Relaxed structures: Rb2Cu2STe

In Rb2Cu2STe, every Rb atom was replaced by K or Tl. Each began in the structure of Rb2Cu2STe, and the atoms and the lattice relaxed within its symmetry.

Rb2Cu2STe (Amm2), relaxed in PBEsol (GPAW):
{"group": "Amm2", "cell": {"a": 5.054, "b": 5.25, "c": 15.117}, "sites": [["Cu", "4c", 0.2523, 0, 0.373], ["Rb", "2a", 0, 0, 0.9977], ["Rb", "2b", 0.5, 0, 0.7093], ["S", "2b", 0.5, 0, 0.4884], ["Te", "2a", 0, 0, 0.2357]]}

Rb2Cu2STe (Amm2), relaxed in LDA (VASP):
{"group": "Amm2", "cell": {"a": 4.957, "b": 5.115, "c": 14.825}, "sites": [["Cu", "4c", 0.2521, 0, 0.3734], ["Rb", "2a", 0, 0, 0.9973], ["Rb", "2b", 0.5, 0, 0.709], ["S", "2b", 0.5, 0, 0.49], ["Te", "2a", 0, 0, 0.234]]}

Rb2Cu2STe (Amm2), relaxed in SCAN (VASP):
{"group": "Amm2", "cell": {"a": 5.061, "b": 5.306, "c": 15.152}, "sites": [["Cu", "4c", 0.2532, 0, 0.3727], ["Rb", "2a", 0, 0, 0.9974], ["Rb", "2b", 0.5, 0, 0.7099], ["S", "2b", 0.5, 0, 0.4877], ["Te", "2a", 0, 0, 0.2368]]}

K2Cu2STe (Amm2), relaxed in PBEsol (GPAW):
{"group": "Amm2", "cell": {"a": 4.976, "b": 4.978, "c": 14.803}, "sites": [["Cu", "4c", 0.2518, 0, 0.373], ["K", "2a", 0, 0, 0.9996], ["K", "2b", 0.5, 0, 0.708], ["S", "2b", 0.5, 0, 0.4917], ["Te", "2a", 0, 0, 0.2319]]}

K2Cu2STe (Amm2), relaxed in r2SCAN (VASP):
{"group": "Amm2", "cell": {"a": 4.992, "b": 5.022, "c": 14.964}, "sites": [["Cu", "4c", 0.2519, 0, 0.3734], ["K", "2a", 0, 0, 0.0003], ["K", "2b", 0.5, 0, 0.7065], ["S", "2b", 0.5, 0, 0.4906], ["Te", "2a", 0, 0, 0.2331]]}

K2Cu2STe (Amm2), relaxed in LDA (VASP):
{"group": "Amm2", "cell": {"a": 4.881, "b": 4.843, "c": 14.528}, "sites": [["Cu", "4c", 0.2516, 0, 0.6267], ["K", "2a", 0, 0, 0.0006], ["K", "2b", 0.5, 0, 0.2922], ["S", "2b", 0.5, 0, 0.5068], ["Te", "2a", 0, 0, 0.7698]]}

K2Cu2STe (Amm2), relaxed in SCAN (VASP):
{"group": "Amm2", "cell": {"a": 4.975, "b": 4.996, "c": 14.901}, "sites": [["Cu", "4c", 0.2522, 0, 0.3732], ["K", "2a", 0, 0, 0.9996], ["K", "2b", 0.5, 0, 0.7067], ["S", "2b", 0.5, 0, 0.4908], ["Te", "2a", 0, 0, 0.2337]]}

Tl2Cu2STe (Amm2), unstable to distortion according to a learned potential, relaxed in PBEsol (GPAW):
{"group": "Amm2", "cell": {"a": 5.101, "b": 4.697, "c": 12.861}, "sites": [["Cu", "4c", 0.2491, 0, 0.6245], ["S", "2b", 0.5, 0, 0.4902], ["Te", "2a", 0, 0, 0.7889], ["Tl", "2a", 0, 0, 0.0345], ["Tl", "2b", 0.5, 0, 0.2602]]}

Tl2Cu2STe (Amm2), unstable to distortion according to a learned potential, relaxed in r2SCAN (VASP):
{"group": "Amm2", "cell": {"a": 5.17, "b": 4.883, "c": 13.248}, "sites": [["Cu", "4c", 0.2477, 0, 0.6235], ["S", "2b", 0.5, 0, 0.4956], ["Te", "2a", 0, 0, 0.7827], ["Tl", "2a", 0, 0, 0.0298], ["Tl", "2b", 0.5, 0, 0.2678]]}

Tl2Cu2STe (Amm2), unstable to distortion according to a learned potential, relaxed in LDA (VASP):
{"group": "Amm2", "cell": {"a": 5.003, "b": 4.622, "c": 12.616}, "sites": [["Cu", "4c", 0.249, 0, 0.6243], ["S", "2b", 0.5, 0, 0.488], ["Te", "2a", 0, 0, 0.7922], ["Tl", "2a", 0, 0, 0.0376], ["Tl", "2b", 0.5, 0, 0.2564]]}

Tl2Cu2STe (Amm2), unstable to distortion according to a learned potential, relaxed in SCAN (VASP):
{"group": "Amm2", "cell": {"a": 5.136, "b": 4.836, "c": 13.116}, "sites": [["Cu", "4c", 0.2478, 0, 0.6245], ["S", "2b", 0.5, 0, 0.4948], ["Te", "2a", 0, 0, 0.7839], ["Tl", "2a", 0, 0, 0.0301], ["Tl", "2b", 0.5, 0, 0.2649]]}

K2Cu2STe (Amm2), held on the lattice of Rb2Cu2STe, relaxed in HSE06 (VASP):
{"group": "Amm2", "cell": {"a": 5.194, "b": 5.312, "c": 15.413}, "sites": [["Cu", "4c", 0.2533, 0, 0.3735], ["K", "2a", 0, 0, 0.0018], ["K", "2b", 0.5, 0, 0.7034], ["S", "2b", 0.5, 0, 0.4867], ["Te", "2a", 0, 0, 0.2383]]}

K2Cu2STe (Amm2), held on the lattice of Rb2Cu2STe, relaxed in PBEsol (GPAW):
{"group": "Amm2", "cell": {"a": 5.054, "b": 5.25, "c": 15.117}, "sites": [["Cu", "4c", 0.2515, 0, 0.3735], ["K", "2a", 0, 0, 0.9978], ["K", "2b", 0.5, 0, 0.7082], ["S", "2b", 0.5, 0, 0.489], ["Te", "2a", 0, 0, 0.2353]]}

K2Cu2STe (Amm2), held on the lattice of Rb2Cu2STe, relaxed in r2SCAN (VASP):
{"group": "Amm2", "cell": {"a": 5.085, "b": 5.31, "c": 15.277}, "sites": [["Cu", "4c", 0.2521, 0, 0.3738], ["K", "2a", 0, 0, 0.9986], ["K", "2b", 0.5, 0, 0.7066], ["S", "2b", 0.5, 0, 0.488], ["Te", "2a", 0, 0, 0.2365]]}

K2Cu2STe (Amm2), held on the lattice of Rb2Cu2STe, relaxed in LDA (VASP):
{"group": "Amm2", "cell": {"a": 4.957, "b": 5.116, "c": 14.827}, "sites": [["Cu", "4c", 0.2512, 0, 0.374], ["K", "2a", 0, 0, 0.9979], ["K", "2b", 0.5, 0, 0.7071], ["S", "2b", 0.5, 0, 0.4907], ["Te", "2a", 0, 0, 0.2335]]}

K2Cu2STe (Amm2), held on the lattice of Rb2Cu2STe, relaxed in SCAN (VASP):
{"group": "Amm2", "cell": {"a": 5.061, "b": 5.306, "c": 15.152}, "sites": [["Cu", "4c", 0.251, 0, 0.3733], ["K", "2a", 0, 0, 0.9981], ["K", "2b", 0.5, 0, 0.7082], ["S", "2b", 0.5, 0, 0.4881], ["Te", "2a", 0, 0, 0.2361]]}
